Crystal record: Ba3NiNb2O9 (P-3m1)

The starting structure is that of Ba3MgNb2O9 (P-3m1), with Mg replaced by Ni.

Method
VASP relaxed the atoms and the lattice in PBE+U, with PBE PAW potentials (O, Ni_pv, Nb_pv, Ba_sv_GW), a 520 eV cutoff, Gaussian smearing of 0.05 eV, U = 6.2 eV on Ni d and 5×5×3 k-points along the computed cell's own vectors. r2SCAN was run once at that geometry, with no U, from the same starting spins. The spins are collinear and spin–orbit coupling is left out, so no moment has an orbital part. An atom's moment is the part within a sphere round it, so the atoms' moments needn't add up to the cell's. In a test, such moments on V to Ni lay typically 0.2 to 0.4 μB from measured ordered moments.

Computing times, on virtual CPUs of a shared server
Method | k-points | Work | Runs | Total CPU time
PBE+U (VASP) | 5×5×3 | 1 cell of 15 atoms, relaxed | 2 | 12 min
r2SCAN (VASP) | 5×5×3 | 1 cell of 15 atoms, fixed geometry | 1 | 18 min
A total includes any relaxation, mostly from another method's geometry, and further runs for band edges, spin states, other properties or references, whose cells and meshes can differ.

The PBE+U formation energy is against the pure elements, each relaxed by the same method but with no U on Ni. It includes the fitted corrections of Wang et al. (2021) that the Materials Project uses: −0.687 eV for each O and −2.541 eV for each Ni. In a test on known compounds, such values lay typically 0.05 eV per atom from measured enthalpies, and over 0.18 in one case of ten. It doesn't show whether the crystal is stable against other compounds.

Structure
The crystal is trigonal (P-3m1). Its 15-atom cell in JSON:
{"lattice_angstrom": [[5.8282, 0.0, 0.0], [-2.9141, 5.0474, 0.0], [0.0, 0.0, 7.1586]], "species": ["O", "O", "O", "O", "O", "O", "O", "O", "O", "Ni", "Nb", "Nb", "Ba", "Ba", "Ba"], "fractional": [[0.8294, 0.1706, 0.6732], [0.8294, 0.6588, 0.6732], [0.3412, 0.1706, 0.6732], [0.6588, 0.8294, 0.3268], [0.1706, 0.3412, 0.3268], [0.1706, 0.8294, 0.3268], [0.5, 0.0, 0.0], [0.0, 0.5, 0.0], [0.5, 0.5, 0.0], [0.0, 0.0, 0.5], [0.3333, 0.6667, 0.1791], [0.6667, 0.3333, 0.8209], [0.0, 0.0, 0.0], [0.3333, 0.6667, 0.6656], [0.6667, 0.3333, 0.3344]]}

Spin moments in μB, in the same order of atoms:
PBE+U: 0.02 0.02 0.02 0.02 0.02 0.02 0.00 0.00 0.00 1.80 0.03 0.03 0.00 0.00 0.00
r2SCAN: 0.04 0.04 0.04 0.04 0.04 0.04 0.01 0.01 0.01 1.70 0.03 0.03 0.00 0.00 0.00

Results
Net spin moment of the 15-atom cell: PBE+U gives 2.00 μB, r2SCAN gives 2.00 μB
Formation energy: PBE+U gives −3.048 eV/atom
Volume: PBE+U gives 14.04 Å³ per atom

In PBE+U the state given has parallel spins, and a gap at the computed k-points. Its spins started with sizes of 3 μB on Ni and 0.6 μB on Nb. The crystal was relaxed from a start with parallel spins. No other order was tried, so the true one is left open. The relaxation kept the symmetry of the atoms and their starting spins. Any distortions of under 0.02 Å were then averaged out.

Experiment
The measured lattice constant a is 5.755 Å at 2 K (quoted by Jiao et al., 2022), while PBE+U gives 5.828 Å. The measured lattice constant c is 7.065 Å at 2 K (quoted by Jiao et al., 2022), while PBE+U gives 7.159 Å. The measured ordered moment of Ni is 1.81 μB at 2 K (quoted by Jiao et al., 2022; it includes the orbital moment), while PBE+U gives 1.80 μB. The measured saturation moment per atom is 0.1467 μB at 1 K (Hwang et al., 2012; it includes the orbital moment), while PBE+U gives 0.13 μB.